Orthorhombic Sc3Zr3Ru3Cu2Pt from first principles

Sc3Zr3Ru3Cu2Pt was built from ScZrRuIr (F-43m) by replacing Ir by Pt, then replacing 66.7% of the Pt by Cu in an ordered pattern.

The geometry is from PBEsol (420 eV cutoff) under symmetry constraints. Values from the machine-learned potential PET-OMat-S and r2SCAN follow a separate relaxation.

Computing times, on virtual CPUs of a shared AMD EPYC server
Method | k-points | One run
PBEsol | 7×7×7 | 2.3 min on 1 CPU
r2SCAN | 7×7×7 | 2.7 min on 1 CPU
PET-OMat-S | n/a | under 1 s on 1 CPU
One run is the wall time to compute the 12-atom cell from scratch, at fixed geometry with those k-points, plus any analysis of its bands, orbitals and charges, which differs between methods.

The density of states is a broadened average over interpolated bands, and can be 20% or more from the value at the Fermi level itself.

The crystal is orthorhombic (Imm2). Its primitive cell in POSCAR format:
Sc3Zr3Ru3Cu2Pt
1.0
4.5602 0 0
0 0 6.4287
-2.2801 -6.8436 -3.2143
Sc Zr Ru Cu Pt
3 3 3 2 1
Direct
0.0011 0.0002 0.0022
0.3333 0.3356 0.6667
0.6656 0.6647 0.3311
0.3333 0.8285 0.6667
0.6647 0.1671 0.3294
0.002 0.5044 0.004
0.4997 0.2506 0.9994
0.8333 0.5821 0.6667
0.167 0.9178 0.3339
0.1671 0.4166 0.3343
0.4995 0.749 0.9991
0.8333 0.0835 0.6667

At 0 K, PBEsol finds no imaginary vibration at the zone centre. Its PBEsol energy of mixing from ScZrRuPt and ScZrRuCu in the F-43m structure is −5 meV/atom.

Property | PBEsol | PET-OMat-S | r2SCAN
Formation energy (eV/atom) | −0.549 | −0.560 | −0.615
Volume per atom (Å³) | 16.72 | 17.36 | 17.15
Bulk modulus (GPa) | 154 | 137 | 150
Density of states within 0.4 eV of E_F (states/eV per atom) | 0.66 | n/a | 0.61
Shear modulus (GPa) | 45 | 46 | 46
Debye temperature from elasticity (K) | 300 | 306 | 305

It has no band gap in PBEsol.